Relaxed structures: Ni2B

The amount of Co in Ni2B was varied, by putting it in place of one Ni atom in cells of 24 and 6 atoms. In each cell the atoms and the lattice relaxed.

Co substituting for Ni in Ni2B (I4/mcm), 6.25% Co, relaxed in PBEsol (VASP):
{"group": "Imm2", "cell": {"a": 6.949, "b": 8.412, "c": 6.961}, "sites": [["B", "8e", 0.2475, 0.1222, 0.7493], ["B", "8e", 0.2496, 0.1247, 0.2497], ["Co", "2a", 0, 0, 0.6701], ["Ni", "2a", 0, 0, 0.3346], ["Ni", "2b", 0, 0.5, 0.3314], ["Ni", "2b", 0, 0.5, 0.6683], ["Ni", "4c", 0.1682, 0.5, 0.9981], ["Ni", "4c", 0.1689, 0, 0.0016], ["Ni", "4d", 0, 0.2499, 0.1694], ["Ni", "4d", 0, 0.2503, 0.8307], ["Ni", "8e", 0.169, 0.2498, 0.4999]]}

Co substituting for Ni in Ni2B (I4/mcm), 25% Co, spin-polarized, relaxed in PBEsol (VASP):
6
Lattice="-2.4627 2.4627 2.0924 2.4627 -2.4627 2.0924 2.4579 2.4579 -2.0924" pbc="T T T"
Ni 1.644 0.814 0
Ni 0.823 3.29 0
B -0.009 0.009 1.046
Ni 1.631 -0.827 2.092
Co 0.836 1.621 2.092
B -0.009 0.009 3.139
